Relaxed structures: RuCo5Cu2

Shear strain was applied to RuCo5Cu2 between [001] and [100]. The strain is the decrease of the right angle between them, in hundredths of a radian. Indices refer to the conventional cell of the ordered crystal (Immm). On the cubic axes of the simpler crystal in which Co and Cu aren't told apart, [001] is of the type <100> and [100] is of the type <110>. Only the atoms relaxed in the strained cells.

RuCo5Cu2 (Immm), +1.5% shear strain between [001] and [100], spin-polarized, relaxed in r2SCAN (VASP):
{"group": "C2/m", "cell": {"a": 8.74, "b": 5.109, "c": 5.047, "beta": 124.41}, "sites": [["Co", "2a", 0, 0, 0], ["Co", "4e", 0.25, 0.25, 0], ["Co", "4f", 0.25, 0.25, 0.5], ["Cu", "2b", 0, 0.5, 0], ["Cu", "2d", 0, 0.5, 0.5], ["Ru", "2c", 0, 0, 0.5]]}

RuCo5Cu2 (Immm), +1.5% shear strain between [001] and [100], spin-polarized, relaxed in PBEsol (Quantum ESPRESSO):
{"group": "C2/m", "cell": {"a": 8.584, "b": 5.01, "c": 4.981, "beta": 124.6}, "sites": [["Co", "2a", 0, 0, 0], ["Co", "4e", 0.25, 0.25, 0], ["Co", "4f", 0.25, 0.25, 0.5], ["Cu", "2b", 0, 0.5, 0], ["Cu", "2d", 0, 0.5, 0.5], ["Ru", "2c", 0, 0, 0.5]]}

RuCo5Cu2 (Immm), +3% shear strain between [001] and [100], spin-polarized, relaxed in r2SCAN (VASP):
{"group": "C2/m", "cell": {"a": 8.678, "b": 5.109, "c": 5.048, "beta": 123.83}, "sites": [["Co", "2a", 0, 0, 0], ["Co", "4e", 0.25, 0.25, 0], ["Co", "4f", 0.25, 0.25, 0.5], ["Cu", "2b", 0, 0.5, 0], ["Cu", "2d", 0, 0.5, 0.5], ["Ru", "2c", 0, 0, 0.5]]}

RuCo5Cu2 (Immm), +3% shear strain between [001] and [100], spin-polarized, relaxed in PBEsol (Quantum ESPRESSO):
{"group": "C2/m", "cell": {"a": 8.523, "b": 5.01, "c": 4.981, "beta": 124.02}, "sites": [["Co", "2a", 0, 0, 0], ["Co", "4e", 0.25, 0.25, 0], ["Co", "4f", 0.25, 0.25, 0.5], ["Cu", "2b", 0, 0.5, 0], ["Cu", "2d", 0, 0.5, 0.5], ["Ru", "2c", 0, 0, 0.5]]}

RuCo5Cu2 (Immm), +4.5% shear strain between [001] and [100], spin-polarized, relaxed in r2SCAN (VASP):
{"group": "C2/m", "cell": {"a": 8.616, "b": 5.109, "c": 5.048, "beta": 123.25}, "sites": [["Co", "2a", 0, 0, 0], ["Co", "4e", 0.25, 0.25, 0], ["Co", "4f", 0.25, 0.25, 0.5], ["Cu", "2b", 0, 0.5, 0], ["Cu", "2d", 0, 0.5, 0.5], ["Ru", "2c", 0, 0, 0.5]]}

RuCo5Cu2 (Immm), +4.5% shear strain between [001] and [100], spin-polarized, relaxed in PBEsol (Quantum ESPRESSO):
{"group": "C2/m", "cell": {"a": 8.462, "b": 5.01, "c": 4.982, "beta": 123.45}, "sites": [["Co", "2a", 0, 0, 0], ["Co", "4e", 0.25, 0.25, 0], ["Co", "4f", 0.25, 0.25, 0.5], ["Cu", "2b", 0, 0.5, 0], ["Cu", "2d", 0, 0.5, 0.5], ["Ru", "2c", 0, 0, 0.5]]}
